Relaxed structures: SnPtS2Se2

One point defect at a time was put into SnPtS2Se2: S vacancy (next to 3 Sn); Pt-on-S antisite (next to 3 Sn). The perfect cell has 24 atoms. Its lattice was held, and the atoms relaxed.

SnPtS2Se2 (P3m1), relaxed in rev-vdW-DF2 (VASP):
{"group": "P3m1", "cell": {"a": 3.711, "c": 11.31}, "sites": [["Pt", "1a", 0, 0, 0.368], ["S", "1a", 0, 0, 0.7419], ["S", "1b", "1/3", "2/3", 0.2641], ["Se", "1c", "2/3", "1/3", 0.0182], ["Se", "1c", "2/3", "1/3", 0.4842], ["Sn", "1b", "1/3", "2/3", 0.8736]]}

A neutral S vacancy (next to 3 Sn) in SnPtS2Se2 (P3m1), 24-atom cell, relaxed in rev-vdW-DF2 (VASP):
23
Lattice="7.4226 0 0 -3.7113 6.4281 0 0 0 11.3096" pbc="T T T"
Sn 2.005 0.971 1.184
Sn 5.411 0.971 1.184
Sn 3.708 4.32 1.451
Sn -0.003 4.057 1.985
S 3.708 2.142 2.865
S -2.025 5.667 2.957
S 2.018 5.667 2.957
Se -0.003 0.018 5.829
Se 3.708 0.008 5.809
Se -1.849 3.234 5.803
Se 1.843 3.234 5.803
Pt -0.003 2.156 7.132
Pt 3.708 2.158 7.111
Pt -1.857 5.374 7.131
Pt 1.85 5.374 7.131
S 1.865 1.09 8.301
S 5.551 1.09 8.301
S -0.003 4.291 8.301
S 3.708 4.294 8.306
Se 3.708 6.423 11.008
Se -0.003 5.985 11.133
Se 1.841 3.193 11.166
Se 5.575 3.193 11.166

A neutral Pt-on-S antisite (next to 3 Sn) in SnPtS2Se2 (P3m1), 24-atom cell, relaxed in rev-vdW-DF2 (VASP):
{"group": "P3m1", "cell": {"a": 7.423, "c": 11.31}, "sites": [["Pt", "1a", 0, 0, 0.2878], ["Pt", "1a", 0, 0, 0.626], ["Pt", "3d", 0.0019, 0.501, 0.6181], ["S", "1c", "2/3", "1/3", 0.7215], ["S", "3d", 0.1691, 0.3381, 0.7255], ["S", "3d", 0.5033, 0.0065, 0.2675], ["Se", "1b", "1/3", "2/3", 0.0018], ["Se", "1b", "1/3", "2/3", 0.5022], ["Se", "3d", 0.324, 0.162, 0.5028], ["Se", "3d", 0.3304, 0.1652, 0.9886], ["Sn", "1c", "2/3", "1/3", 0.1302], ["Sn", "3d", 0.1624, 0.3247, 0.141]]}
